Crystal record: YFe2CoC (P4/mmm)

This crystal was built from ScFe2CoC (P4/mmm) by replacing Sc by Y.

How was it computed?
We optimised the atoms and lattice with plane-wave r2SCAN in our DFT code, keeping the symmetry. For comparison we relaxed it with the hybrid HSE06 (our DFT code) and PBEsol (our DFT code).

Computing times, on virtual CPUs of a shared AMD EPYC server
Method | k-points | One run
r2SCAN (our DFT code) | 11×11×11 | 70 s on 1 CPU
PBEsol (our DFT code) | 11×11×11 | 43 s on 1 CPU
HLE17 (VASP) | 11×11×11 | not given
r2SCAN+rVV10 (our DFT code) | 11×11×11 | 50 s on 1 CPU
HSE06 (our DFT code) | 9×9×9 | 57 s on 8 CPUs
RPA@PBEsol (VASP) | n/a | not given
PBEsol+DMFT (w2dynamics) | 14×14×14 | not given
One run is the wall time to compute the 5-atom cell from scratch, at fixed geometry with those k-points, plus any analysis of its bands, orbitals and charges, which differs between methods. The RPA's time for a cell covers about twenty starts of its program, on the primitive cell and several k-meshes, which count as one run. DMFT's k-points and times are for primitive cells, which can have fewer atoms, and one run covers its bands and all the iterations of its loop.

r2SCAN tends to overstate a metal's moments. The formation energy's elemental references include diamond-cubic C. HSE06 tends to make a metal's bands too wide and its moments too large, so a GGA is often nearer to measurement. The density of states is a broadened average over interpolated bands, and can be 20% or more from the value at the Fermi level itself. Bulk YFe2CoC was computed with parallel spins. At its relaxed geometry under PBEsol, one antiparallel start ends within 15 meV per magnetic atom, so the true order is left open. That test may not hold for r2SCAN, which finds much larger moments.

What does the calculation predict?
Formation energy (eV/atom): r2SCAN gives 0.101, HSE06 gives 0.030, PBEsol gives −0.122
Spin moment per atom (μB): r2SCAN gives 1.18, HSE06 gives 1.23, PBEsol gives 0.37
Volume per atom (Å³): r2SCAN gives 13.11, HSE06 gives 13.87, PBEsol gives 11.61
Density of states at E_F (states/eV per atom): r2SCAN gives 0.82, HSE06 gives 0.32, PBEsol gives 1.00

It has no band gap in r2SCAN, and the states at the Fermi level are mainly Fe d and Co d. It has none in HSE06 either. Dynamical mean-field theory (PBEsol+DMFT in w2dynamics; U = 7.3 eV and J = 0.88 eV on Co d; U = 6.6 eV and J = 0.82 eV on Fe d) describes the paramagnet at 600 K. Such results depend on U and J. The paramagnet is a metal whose quasiparticles are damped, so its mass enhancement is rough. It has a mass enhancement of 2.7 and unscreened d moments of up to 1.2 μB.

What is known of its stability?
At 0 K, r2SCAN finds it unstable against strain, though PBEsol finds no imaginary vibration at the zone centre. In r2SCAN it is unstable against its elements. The RPA's numerical error is about 5 meV per atom in a crystal with a clear gap and 15 in one without (40 in a magnetic metal), or at times three times that, so it doesn't resolve smaller differences. Its formation energies count from magnetic elements whose own energies can be 0.1 to 0.2 eV per atom off. In RPA@PBEsol (VASP), at the r2SCAN geometry and so with some strain energy, this crystal's formation energy from the elements is −0.001 eV/atom.

Where are the atoms?
The crystal is tetragonal (P4/mmm). Its primitive cell in extended XYZ format, in Å:
5
Lattice="4.0049 0 0 0 4.0049 0 0 0 4.0869" pbc="T T T"
C 2.002 2.002 2.043
Y 0 0 0
Fe 0 2.002 2.043
Fe 2.002 0 2.043
Co 2.002 2.002 0